Relaxed structures: LaTi2TaO8

In LaTi2TaO8, every La atom was replaced by Sc, Y or Lu. Each began in the structure of LaTi2TaO8, and the atoms and the lattice relaxed within its symmetry.

LaTi2TaO8 (I-4m2), relaxed in r2SCAN:
{"group": "I-4m2", "cell": {"a": 7.046, "c": 6.349}, "sites": [["La", "2a", 0, 0, 0], ["O", "8i", 0, 0.2102, 0.3326], ["O", "8i", 0, 0.3297, 0.963], ["Ta", "2c", 0, 0.5, 0.25], ["Ti", "2b", 0, 0, 0.5], ["Ti", "2d", 0, 0.5, 0.75]]}

ScTi2TaO8 (I-4m2), relaxed in PBEsol:
{"group": "I-4m2", "cell": {"a": 6.671, "c": 6.288}, "sites": [["O", "8i", 0, 0.2062, 0.3182], ["O", "8i", 0, 0.3106, 0.9541], ["Sc", "2a", 0, 0, 0], ["Ta", "2c", 0, 0.5, 0.25], ["Ti", "2b", 0, 0, 0.5], ["Ti", "2d", 0, 0.5, 0.75]]}

YTi2TaO8 (I-4m2), relaxed in r2SCAN:
{"group": "I-4m2", "cell": {"a": 6.858, "c": 6.322}, "sites": [["O", "8i", 0, 0.207, 0.3233], ["O", "8i", 0, 0.3214, 0.959], ["Ta", "2c", 0, 0.5, 0.25], ["Ti", "2b", 0, 0, 0.5], ["Ti", "2d", 0, 0.5, 0.75], ["Y", "2a", 0, 0, 0]]}

YTi2TaO8 (I-4m2), relaxed in PBEsol:
{"group": "I-4m2", "cell": {"a": 6.848, "c": 6.287}, "sites": [["O", "8i", 0, 0.2069, 0.3227], ["O", "8i", 0, 0.3211, 0.9597], ["Ta", "2c", 0, 0.5, 0.25], ["Ti", "2b", 0, 0, 0.5], ["Ti", "2d", 0, 0.5, 0.75], ["Y", "2a", 0, 0, 0]]}

LuTi2TaO8 (I-4m2), relaxed in PBEsol:
{"group": "I-4m2", "cell": {"a": 6.799, "c": 6.278}, "sites": [["Lu", "2a", 0, 0, 0], ["O", "8i", 0, 0.2063, 0.3206], ["O", "8i", 0, 0.3185, 0.9584], ["Ta", "2c", 0, 0.5, 0.25], ["Ti", "2b", 0, 0, 0.5], ["Ti", "2d", 0, 0.5, 0.75]]}

YTi2TaO8 (I-4m2), held on the lattice of LaTi2TaO8, relaxed in r2SCAN:
{"group": "I-4m2", "cell": {"a": 7.046, "c": 6.349}, "sites": [["O", "8i", 0, 0.206, 0.3244], ["O", "8i", 0, 0.3239, 0.9602], ["Ta", "2c", 0, 0.5, 0.25], ["Ti", "2b", 0, 0, 0.5], ["Ti", "2d", 0, 0.5, 0.75], ["Y", "2a", 0, 0, 0]]}

YTi2TaO8 (I-4m2), held on the lattice of LaTi2TaO8, relaxed in PBEsol:
{"group": "I-4m2", "cell": {"a": 7.023, "c": 6.319}, "sites": [["O", "8i", 0, 0.206, 0.3239], ["O", "8i", 0, 0.3235, 0.9608], ["Ta", "2c", 0, 0.5, 0.25], ["Ti", "2b", 0, 0, 0.5], ["Ti", "2d", 0, 0.5, 0.75], ["Y", "2a", 0, 0, 0]]}
